Relaxed structures: BaPd2Al

One point defect at a time was put into BaPd2Al: Pd-on-Al antisite; Pd vacancy; Ba vacancy. The perfect cell has 52 atoms. Its lattice was held, and the atoms relaxed.

A neutral Pd-on-Al antisite in BaPd2Al (R-3m), 52-atom cell, relaxed in r2SCAN:
{"group": "R-3", "cell": {"a": 15.797, "c": 17.15}, "sites": [["Al", "18f", 0.0232, 0.5891, 0.1656], ["Al", "18f", 0.0522, 0.1793, 0.8319], ["Ba", "3a", 0, 0, 0], ["Ba", "18f", 0.0262, 0.5899, 0.6676], ["Ba", "18f", 0.05, 0.176, 0.3365], ["Pd", "3b", 0, 0, 0.5], ["Pd", "6c", 0, 0, 0.1995], ["Pd", "18f", 0.0256, 0.5891, 0.468], ["Pd", "18f", 0.0291, 0.5926, 0.8666], ["Pd", "18f", 0.0512, 0.1789, 0.1368], ["Pd", "18f", 0.0533, 0.1859, 0.5277]]}

A neutral Pd-on-Al antisite in BaPd2Al (R-3m), 52-atom cell, relaxed in PBEsol:
{"group": "R-3", "cell": {"a": 15.682, "c": 16.792}, "sites": [["Al", "18f", 0.0233, 0.4341, 0.6655], ["Al", "18f", 0.0522, 0.8728, 0.3321], ["Ba", "3b", 0, 0, 0.5], ["Ba", "18f", 0.0261, 0.4363, 0.1675], ["Ba", "18f", 0.0498, 0.8743, 0.8364], ["Pd", "3a", 0, 0, 0], ["Pd", "6c", 0, 0, 0.2999], ["Pd", "18f", 0.0255, 0.4364, 0.9669], ["Pd", "18f", 0.029, 0.4365, 0.3678], ["Pd", "18f", 0.0513, 0.8723, 0.6356], ["Pd", "18f", 0.0533, 0.8677, 0.0285]]}

A neutral Pd vacancy in BaPd2Al (R-3m), 52-atom cell, relaxed in r2SCAN:
{"group": "R3", "cell": {"a": 15.797, "c": 17.15}, "sites": [["Al", "3a", 0, 0, 0.806], ["Al", "9b", 0.0265, 0.5891, 0.4743], ["Al", "9b", 0.0509, 0.1788, 0.1412], ["Al", "9b", 0.1018, 0.3557, 0.4753], ["Al", "9b", 0.1846, 0.1323, 0.47], ["Ba", "3a", 0, 0, 0.3119], ["Ba", "9b", 0.0256, 0.5894, 0.9736], ["Ba", "9b", 0.052, 0.1825, 0.6429], ["Ba", "9b", 0.1028, 0.359, 0.9742], ["Ba", "9b", 0.1786, 0.1275, 0.974], ["Pd", "3a", 0, 0, 0.1119], ["Pd", "9b", 0.0265, 0.5905, 0.1706], ["Pd", "9b", 0.0291, 0.5925, 0.7745], ["Pd", "9b", 0.0483, 0.1696, 0.4495], ["Pd", "9b", 0.0499, 0.1789, 0.8383], ["Pd", "9b", 0.1011, 0.3587, 0.7768], ["Pd", "9b", 0.1042, 0.3599, 0.171], ["Pd", "9b", 0.18, 0.1288, 0.7753], ["Pd", "9b", 0.1801, 0.1277, 0.1732]]}

A neutral Pd vacancy in BaPd2Al (R-3m), 52-atom cell, relaxed in PBEsol:
{"group": "R3", "cell": {"a": 15.682, "c": 16.792}, "sites": [["Al", "3a", 0, 0, 0.7321], ["Al", "9b", 0.0229, 0.4353, 0.3965], ["Al", "9b", 0.0522, 0.8684, 0.0686], ["Al", "9b", 0.1039, 0.7443, 0.3976], ["Al", "9b", 0.179, 0.051, 0.3971], ["Ba", "3a", 0, 0, 0.2268], ["Ba", "9b", 0.0257, 0.4361, 0.8975], ["Ba", "9b", 0.0511, 0.8726, 0.5643], ["Ba", "9b", 0.1028, 0.7439, 0.8982], ["Ba", "9b", 0.1821, 0.052, 0.8957], ["Pd", "3a", 0, 0, 0.4277], ["Pd", "9b", 0.0255, 0.4346, 0.0961], ["Pd", "9b", 0.0267, 0.4376, 0.6995], ["Pd", "9b", 0.0512, 0.8712, 0.7643], ["Pd", "9b", 0.0523, 0.8723, 0.3641], ["Pd", "9b", 0.1026, 0.7428, 0.7001], ["Pd", "9b", 0.1032, 0.7411, 0.0984], ["Pd", "9b", 0.1707, 0.0486, 0.0905], ["Pd", "9b", 0.179, 0.0501, 0.699]]}

A neutral Ba vacancy in BaPd2Al (R-3m), 52-atom cell, relaxed in r2SCAN:
{"group": "R-3", "cell": {"a": 15.797, "c": 17.15}, "sites": [["Al", "3b", 0, 0, 0.5], ["Al", "18f", 0.0255, 0.5898, 0.1656], ["Al", "18f", 0.0513, 0.1794, 0.8304], ["Ba", "18f", 0.035, 0.5919, 0.6668], ["Ba", "18f", 0.0511, 0.1795, 0.3339], ["Pd", "6c", 0, 0, 0.1961], ["Pd", "18f", 0.0238, 0.5885, 0.4678], ["Pd", "18f", 0.0249, 0.5903, 0.8653], ["Pd", "18f", 0.0513, 0.1798, 0.5307], ["Pd", "18f", 0.0514, 0.1805, 0.1409]]}

A neutral Ba vacancy in BaPd2Al (R-3m), 52-atom cell, relaxed in PBEsol:
{"group": "R-3", "cell": {"a": 15.682, "c": 16.792}, "sites": [["Al", "3b", 0, 0, 0.5], ["Al", "18f", 0.0254, 0.4358, 0.1657], ["Al", "18f", 0.0513, 0.872, 0.8307], ["Ba", "18f", 0.034, 0.4424, 0.6668], ["Ba", "18f", 0.051, 0.8715, 0.3338], ["Pd", "6c", 0, 0, 0.1975], ["Pd", "18f", 0.0239, 0.4354, 0.4668], ["Pd", "18f", 0.025, 0.4346, 0.8665], ["Pd", "18f", 0.0513, 0.8714, 0.5318], ["Pd", "18f", 0.0514, 0.8711, 0.1395]]}
